Relaxed structures: CrZnSF5

In CrZnSF5, one Zn atom in 4 (4-fold site) was replaced by Al, Ga or Hg. All runs used one cell of 32 atoms, in which the atoms and the lattice relaxed.

CrZnSF5 (P1), spin-polarized, relaxed in r2SCAN:
32
Lattice="-1.0629 4.1592 -5.8769 4.5823 -3.6983 -6.1413 -6.4619 -5.8489 -0.8896" pbc="T T T"
S -1.359 -4.214 -11.904
F 0.651 -1.917 -11.383
S -1.554 -3.999 -9.993
F 2.405 -0.168 -9.829
Zn -0.257 -2.102 -9.662
F -1.253 -0.432 -9.514
Cr 2.958 -1.556 -8.672
F 1.093 -1.899 -8.303
F -3.384 -6.096 -8.174
F -2.481 -1.961 -7.845
F 3.573 -2.966 -7.533
F -1.116 -6.834 -6.918
F -1.916 -4.32 -6.734
Cr -2.771 -5.979 -6.378
F -0.707 0.019 -6.341
F -1.507 2.533 -6.157
F -3.438 -7.718 -6.018
Zn -2.055 -2.523 -5.97
F -4.339 -5.072 -5.819
Cr -2.362 0.874 -5.801
Zn 3.998 -3.528 -5.657
S 0.112 -1.52 -5.45
F -3.03 -0.865 -5.441
F -2.205 -5.955 -4.55
F -2.586 -3.323 -4.265
Zn -5.247 -5.257 -4.097
F -1.797 0.899 -3.973
F -6.244 -3.587 -3.95
S -0.083 -1.305 -3.539
Cr -2.033 -4.71 -3.108
F -3.898 -5.054 -2.739
F -1.912 -3.402 -1.72

CrZnSF5 (P1), spin-polarized, relaxed in r2SCAN+rVV10:
32
Lattice="-1.1248 4.1198 -5.8122 4.4113 -3.7167 -6.0324 -6.312 -5.8071 -0.9847" pbc="T T T"
S -1.425 -4.25 -11.803
F 0.491 -1.938 -11.255
S -1.675 -4.036 -9.9
F 2.146 -0.221 -9.693
Zn -0.412 -2.126 -9.531
F -1.332 -0.405 -9.479
Cr 2.765 -1.581 -8.546
F -3.416 -6.077 -8.156
F 0.919 -1.971 -8.148
F -2.477 -1.97 -7.817
F 3.447 -2.984 -7.435
F -1.119 -6.83 -6.935
F -1.888 -4.315 -6.737
Cr -2.753 -5.968 -6.379
F -0.731 -0.008 -6.332
F -1.5 2.507 -6.135
F -3.415 -7.704 -6.01
Zn -2.046 -2.535 -5.943
F -4.308 -5.043 -5.825
Cr -2.365 0.854 -5.777
Zn 3.878 -3.55 -5.561
S 0.088 -1.548 -5.388
F -3.027 -0.882 -5.407
F -2.186 -5.938 -4.552
F -2.653 -3.326 -4.263
Zn -5.211 -5.231 -4.101
F -6.131 -3.51 -4.049
F -1.799 0.884 -3.949
S -0.162 -1.334 -3.486
Cr -2.034 -4.686 -3.116
F -3.881 -5.076 -2.718
F -1.903 -3.375 -1.741

Al substituting for Zn (4-fold site) in CrZnSF5 (P1), 1 in 4, spin-polarized, relaxed in PBEsol:
32
Lattice="-0.766 4.0788 -5.7871 4.7895 -3.5718 -6.2824 -6.6315 -5.929 -0.6531" pbc="T T T"
F 1.02 -1.875 -11.46
Al 3.382 0.674 -11.467
F 2.815 -0.098 -9.951
S -1.178 -4.176 -9.833
Zn -0.045 -2.219 -9.816
Cr 3.201 -1.534 -8.687
F 1.343 -1.828 -8.458
F -3.525 -6.143 -7.996
F -1.917 -1.897 -7.774
F 3.665 -2.92 -7.374
F -1.197 -6.625 -6.902
F -2.128 -4.247 -6.689
Cr -2.733 -5.965 -6.273
F -0.46 0.094 -6.122
Zn -1.821 -2.521 -5.869
F -1.326 2.599 -5.886
F -3.281 -7.827 -5.816
Cr -2.175 0.843 -5.674
F -4.379 -5.194 -5.597
S -5.806 -1.236 -5.452
F -2.855 -0.857 -5.447
S 0.296 -1.513 -5.344
F -2.127 -5.92 -4.465
F -2.533 -3.253 -4.204
Zn -5.131 -5.341 -3.833
F -0.123 -4.51 -3.799
F -1.693 0.775 -3.823
F -6.358 -3.851 -3.448
S 0.179 -1.307 -3.415
Cr -1.902 -4.629 -3.093
F -3.715 -5.011 -2.588
F -1.778 -3.266 -1.736

Al substituting for Zn (4-fold site) in CrZnSF5 (P1), 1 in 4, spin-polarized, relaxed in r2SCAN+rVV10:
32
Lattice="-0.732 4.0254 -5.7099 4.6035 -3.512 -6.1937 -6.5819 -5.992 -0.7111" pbc="T T T"
F 0.847 -1.868 -11.338
Al 3.239 0.658 -11.282
F 2.566 -0.108 -9.831
S -1.256 -4.291 -9.705
Zn -0.201 -2.259 -9.702
Cr 2.973 -1.522 -8.548
F 1.125 -1.842 -8.296
F -3.663 -6.164 -7.951
F -1.805 -1.896 -7.747
F 3.448 -2.897 -7.232
F -1.269 -6.68 -6.954
F -2.148 -4.254 -6.695
Cr -2.779 -5.971 -6.269
F -0.415 0.012 -6.051
F -3.309 -7.824 -5.751
Zn -1.832 -2.56 -5.848
F -1.236 2.529 -5.788
F -4.406 -5.184 -5.559
Cr -2.149 0.806 -5.627
F -2.841 -0.9 -5.452
S -5.7 -1.436 -5.391
S 0.31 -1.561 -5.266
F -2.122 -5.909 -4.47
F -2.645 -3.26 -4.217
F -0.191 -4.425 -3.885
Zn -5.114 -5.411 -3.799
F -1.736 0.711 -3.76
F -6.359 -3.941 -3.476
S 0.196 -1.354 -3.339
Cr -1.935 -4.592 -3.106
F -3.71 -5.06 -2.551
F -1.775 -3.222 -1.768

Al substituting for Zn (4-fold site) in CrZnSF5 (P1), 1 in 4, spin-polarized, relaxed in HSE06:
32
Lattice="-0.6118 4.1011 -5.8545 4.9985 -3.5433 -6.4753 -6.8578 -6.0587 -0.5227" pbc="T T T"
F 1.281 -1.862 -11.697
Al 3.709 0.697 -11.696
F 3.172 -0.07 -10.176
Zn 0.19 -2.206 -10.075
S -0.985 -4.2 -10.026
F -0.757 -0.516 -9.692
Cr 3.469 -1.528 -8.888
F 1.601 -1.814 -8.734
F -3.505 -6.284 -8.059
F -1.832 -1.913 -7.807
F 3.882 -2.906 -7.529
F -1.181 -6.586 -6.858
F -2.319 -4.267 -6.71
Cr -2.794 -6.03 -6.293
F -0.353 -0.006 -6.079
F -3.266 -7.946 -5.854
Zn -1.89 -2.561 -5.922
F -1.237 2.589 -5.901
Cr -2.111 0.84 -5.708
F -4.492 -5.355 -5.593
F -2.825 -0.852 -5.492
S 0.347 -1.539 -5.389
S -5.884 -1.378 -5.395
F -2.21 -5.959 -4.47
F -2.493 -3.274 -4.209
F -1.637 0.786 -3.861
Zn -5.2 -5.448 -3.801
S 0.357 -1.342 -3.46
F -6.515 -4.045 -3.297
Cr -1.929 -4.68 -3.099
F -3.754 -5.021 -2.609
F -1.771 -3.329 -1.717

Ga substituting for Zn (4-fold site) in CrZnSF5 (P1), 1 in 4, spin-polarized, relaxed in r2SCAN:
32
Lattice="-0.9058 4.1145 -5.8321 4.6971 -3.5921 -6.1933 -6.5937 -5.8868 -0.7562" pbc="T T T"
F 0.788 -1.901 -11.414
Ga 3.267 0.77 -11.434
F 2.572 -0.096 -9.885
S -1.35 -4.153 -9.793
Zn -0.208 -2.153 -9.739
F -1.034 -0.377 -9.584
Cr 3.016 -1.506 -8.631
F 1.152 -1.83 -8.37
F -3.643 -6.067 -8.041
F -2.113 -1.883 -7.836
F 3.516 -2.91 -7.361
F -1.352 -6.792 -7.043
F -2.008 -4.258 -6.738
Cr -2.787 -5.927 -6.335
F -0.557 0.108 -6.19
F -1.433 2.614 -5.99
Zn -1.912 -2.499 -5.941
F -3.425 -7.743 -5.824
Cr -2.286 0.881 -5.731
F -4.363 -5.037 -5.634
S -5.816 -1.157 -5.483
F -2.929 -0.851 -5.475
S 0.23 -1.456 -5.384
F -2.089 -5.902 -4.544
F -2.539 -3.248 -4.251
Zn -5.204 -5.249 -3.923
F -1.803 0.84 -3.878
F -6.415 -3.743 -3.638
S 0.079 -1.27 -3.464
Cr -1.939 -4.631 -3.124
F -3.77 -5.027 -2.67
F -1.814 -3.3 -1.74

Ga substituting for Zn (4-fold site) in CrZnSF5 (P1), 1 in 4, spin-polarized, relaxed in PBEsol:
32
Lattice="-1.0103 4.0656 -5.8514 4.7624 -3.5871 -6.1663 -6.59 -5.6916 -0.7891" pbc="T T T"
F 0.834 -1.823 -11.429
F 2.662 -0.047 -9.879
S -1.377 -3.995 -9.791
Zn -0.151 -2.088 -9.754
F -1.15 -0.409 -9.545
Cr 3.075 -1.462 -8.649
F 1.202 -1.742 -8.4
F -3.591 -5.854 -8.057
F -2.345 -1.907 -7.821
F 3.5 -2.897 -7.412
F -1.479 -6.888 -6.965
F -1.884 -4.244 -6.692
Cr -2.84 -5.815 -6.311
F -0.622 0.19 -6.271
F -1.478 2.662 -6.064
Zn -1.913 -2.436 -5.945
Cr -2.316 0.936 -5.773
F -4.349 -4.82 -5.671
Ga 4.294 -3.2 -5.644
S -5.833 -1.08 -5.475
F -2.952 -0.783 -5.462
S 0.19 -1.392 -5.443
F 3.022 -1.894 -5.079
F -2.178 -5.856 -4.517
F -2.511 -3.185 -4.241
Zn -5.228 -5.071 -3.963
F -1.791 0.901 -3.933
F -6.401 -3.535 -3.642
S 0.01 -1.221 -3.516
Cr -1.961 -4.584 -3.107
F -3.816 -4.885 -2.675
F -1.803 -3.234 -1.745

Ga substituting for Zn (4-fold site) in CrZnSF5 (P1), 1 in 4, spin-polarized, relaxed in HSE06:
32
Lattice="-0.7806 4.1585 -5.9092 4.9336 -3.5872 -6.3823 -6.7847 -5.978 -0.6149" pbc="T T T"
Ga 3.594 0.789 -11.671
F 1.068 -1.892 -11.632
F 2.949 -0.062 -10.092
S -1.157 -4.125 -9.967
Zn 0.058 -2.138 -9.957
F -0.905 -0.463 -9.625
Cr 3.334 -1.503 -8.842
F 1.464 -1.812 -8.626
F -3.54 -6.178 -8.095
F -2.11 -1.896 -7.863
F 3.808 -2.898 -7.548
F -1.271 -6.744 -6.967
F -2.103 -4.284 -6.739
Cr -2.787 -5.991 -6.342
F -0.487 0.075 -6.177
Zn -1.944 -2.519 -5.968
F -1.4 2.624 -6.019
F -3.39 -7.84 -5.877
Cr -2.247 0.889 -5.759
F -4.42 -5.169 -5.663
S 0.267 -1.442 -5.478
F -2.906 -0.831 -5.496
S -5.909 -1.194 -5.443
F -2.156 -5.937 -4.529
F -2.462 -3.265 -4.238
Zn -5.247 -5.315 -3.925
F -1.737 0.866 -3.921
F -6.521 -3.863 -3.505
S 0.229 -1.272 -3.549
Cr -1.954 -4.685 -3.11
F -3.802 -5.006 -2.692
F -1.823 -3.366 -1.702

Hg substituting for Zn (4-fold site) in CrZnSF5 (P1), 1 in 4, spin-polarized, relaxed in r2SCAN:
32
Lattice="-0.9594 4.2112 -5.877 4.4219 -3.627 -6.1112 -6.6018 -6.1483 -0.9131" pbc="T T T"
Hg -3.049 -5.606 -12.365
S -1.284 -4.111 -11.738
F 0.493 -1.938 -11.303
S -1.555 -3.971 -9.836
F 2.094 -0.155 -9.778
Zn -0.283 -2.001 -9.528
F -1.418 -0.454 -9.425
Cr 2.892 -1.449 -8.708
F -3.52 -6.317 -8.212
F 1.104 -1.996 -8.207
F -2.673 -2.044 -7.785
F -1.241 -6.914 -6.803
F -2.2 -4.451 -6.714
F -0.81 -0.103 -6.459
Cr -3.004 -6.168 -6.369
F -1.631 2.434 -6.366
F -3.58 -7.898 -6.069
Zn -2.154 -2.665 -5.926
F -4.63 -5.361 -5.828
Cr -2.387 0.776 -5.836
S 0.045 -1.69 -5.46
F -3.017 -0.945 -5.331
F -2.443 -6.102 -4.532
F -2.816 -3.462 -4.253
F -6.38 -3.66 -4.239
Zn -5.561 -5.51 -4.096
F -1.659 0.931 -4.07
S -0.146 -1.409 -3.571
Cr -2.317 -4.864 -3.084
F -4.181 -5.24 -2.749
F -2.248 -3.589 -1.668
F -0.562 0.788 -1.686

Hg substituting for Zn (4-fold site) in CrZnSF5 (P1), 1 in 4, spin-polarized, relaxed in PBEsol:
32
Lattice="-0.957 4.2693 -5.9131 4.4137 -3.5352 -6.0477 -6.6457 -6.1513 -0.8502" pbc="T T T"
Hg -3.047 -5.522 -12.258
S -1.261 -4.179 -11.585
F 0.444 -1.862 -11.217
S -1.558 -3.989 -9.654
F 2.11 -0.024 -9.706
Zn -0.392 -1.999 -9.462
F -1.373 -0.333 -9.368
Cr 2.844 -1.344 -8.646
F 1.065 -1.916 -8.194
F -3.775 -6.238 -8.068
F -2.622 -1.947 -7.806
F -1.469 -6.688 -6.967
F -2.406 -4.324 -6.716
F -0.841 0.079 -6.466
F -1.787 2.546 -6.381
Cr -3.021 -6.087 -6.332
F -3.6 -7.74 -5.919
Zn -2.106 -2.584 -5.894
Cr -2.41 0.846 -5.839
F -4.617 -5.301 -5.68
S 0.04 -1.614 -5.448
F -2.983 -0.865 -5.32
F -2.29 -5.999 -4.561
F -2.735 -3.389 -4.189
F -6.441 -3.643 -4.075
F -1.63 1.001 -4.106
Zn -5.605 -5.476 -3.978
S -0.168 -1.318 -3.549
Cr -2.271 -4.824 -3.06
F -4.119 -5.25 -2.747
F -0.659 0.78 -1.686
F -2.289 -3.596 -1.613

Hg substituting for Zn (4-fold site) in CrZnSF5 (P1), 1 in 4, spin-polarized, relaxed in r2SCAN+rVV10:
32
Lattice="-0.983 4.1536 -5.8016 4.2801 -3.6229 -6.0246 -6.5028 -6.128 -0.9897" pbc="T T T"
Hg -3.066 -5.655 -12.297
S -1.331 -4.169 -11.63
F 0.376 -1.966 -11.18
S -1.648 -4.034 -9.736
F 1.918 -0.186 -9.666
Zn -0.425 -2.043 -9.415
F -1.481 -0.437 -9.405
Cr 2.729 -1.462 -8.591
F -3.591 -6.303 -8.183
F 0.958 -2.048 -8.094
F -2.626 -2.055 -7.746
F -1.271 -6.914 -6.826
F -2.19 -4.454 -6.712
Cr -3.005 -6.165 -6.366
F -0.809 -0.137 -6.443
F -1.617 2.396 -6.347
F -3.576 -7.889 -6.038
Zn -2.12 -2.69 -5.886
F -4.624 -5.342 -5.83
Cr -2.369 0.743 -5.804
S 0.048 -1.731 -5.395
F -2.986 -0.973 -5.281
F -2.44 -6.088 -4.531
F -2.902 -3.468 -4.261
F -6.295 -3.639 -4.245
Zn -5.526 -5.52 -4.101
F -1.623 0.916 -4.048
S -0.188 -1.451 -3.51
Cr -2.331 -4.836 -3.096
F -4.169 -5.274 -2.721
F -2.249 -3.559 -1.691
F -0.601 0.77 -1.65

Hg substituting for Zn (4-fold site) in CrZnSF5 (P1), 1 in 4, spin-polarized, relaxed in HSE06:
32
Lattice="-0.7947 4.2714 -5.9781 4.7462 -3.6069 -6.3417 -6.8535 -6.2395 -0.705" pbc="T T T"
Hg -2.997 -5.576 -12.425
S -1.11 -4.117 -11.94
F 0.79 -1.941 -11.578
S -1.245 -3.958 -10.018
F 2.557 -0.107 -10.024
Zn 0.054 -1.998 -9.763
F -1.182 -0.535 -9.454
Cr 3.26 -1.456 -8.929
F 1.433 -1.855 -8.435
F -3.348 -6.386 -8.241
F 4.075 -2.834 -7.935
F -2.593 -2.053 -7.844
F -3.02 0.615 -7.608
F -1.147 -7.006 -6.739
F -2.124 -4.489 -6.715
Cr -2.965 -6.18 -6.379
F -0.703 -0.097 -6.362
F -1.573 2.42 -6.301
F -3.587 -7.886 -6.063
Zn -2.136 -2.673 -5.97
F -4.587 -5.359 -5.879
Cr -2.384 0.79 -5.827
S 0.114 -1.572 -5.582
F -3.006 -0.953 -5.408
F -2.423 -6.113 -4.544
F -2.644 -3.472 -4.241
Zn -5.529 -5.569 -4.143
F -6.574 -3.885 -4.062
F -1.768 0.907 -4.031
S 0.069 -1.3 -3.671
Cr -2.27 -4.914 -3.069
F -4.162 -5.208 -2.814
